Crystal record: LaScAl2 (Fm-3m)

LaScAl2 was modelled from LaScZn2 (Fm-3m) by replacing Zn by Al.

Method
r2SCAN: meta-GGA DFT (our DFT code), gave the structure
PBEsol: plane-wave DFT (our DFT code), relaxed for itself

Computing times, on virtual CPUs of a shared AMD EPYC server
Method | k-points | One run
r2SCAN (our DFT code) | 9×9×9 | 17 s on 1 CPU
PBEsol (our DFT code) | 9×9×9 | 13 s on 1 CPU
TPSS (VASP) | 9×9×9 | not given
HSE06 (our DFT code) | 7×7×7 | 35 s on 2 CPUs
HISS (our DFT code) | 7×7×7 | 36 s on 2 CPUs
One run is the wall time to compute the 4-atom cell from scratch, at fixed geometry with those k-points, plus any analysis of its bands, orbitals and charges, which differs between methods.

The plasma energy is the unscreened one, from the bands' slopes on the Fermi surface, which was sampled on a fine grid of its own, and not on the k-mesh. It is not the plasmon's energy, which is shifted by transitions between bands. Among metals that have been measured, Drude fits to optical data mostly come within 10% of such values for simple and noble metals. They are up to about 40% lower for transition metals and their compounds, and lower still for strongly correlated ones. The resistivity is only the part that phonons cause in a perfect, ordered crystal, by the Boltzmann equation with harmonic phonons and no thermal expansion. ABINIT's is scaled to our DFT code's PBEsol plasma energy. In tests, half of 74 compounds measured 1.1 to 2 times r2SCAN's value, or 1.2 to 2.1 times PBEsol's, in part from their defects. A quarter measured more, carbides often several times as much, and a few about a third less than was computed.

Properties
Property | r2SCAN | PBEsol
Formation energy (eV/atom) | −0.379 | −0.361
Volume per atom (Å³) | 23.28 | 22.51
Resistivity from phonons at 300 K (mean over directions), in μΩ cm | 30.7 | 27.5
Drude plasma energy (mean over directions), in eV | 3.62 | 3.52

It has no band gap in r2SCAN, and the states at the Fermi level are mainly Sc d, Al p and La d. It has none in HSE06 or HISS either.

Stability
At 0 K, r2SCAN finds no imaginary vibration in a supercell of 32 atoms.

Structure
The crystal is cubic (Fm-3m). Its primitive cell in extended XYZ format, in Å:
4
Lattice="0 3.5977 3.5977 3.5977 0 3.5977 3.5977 3.5977 0" pbc="T T T"
Sc 3.598 3.598 3.598
Al 1.799 1.799 1.799
Al 5.397 5.397 5.397
La 0 0 0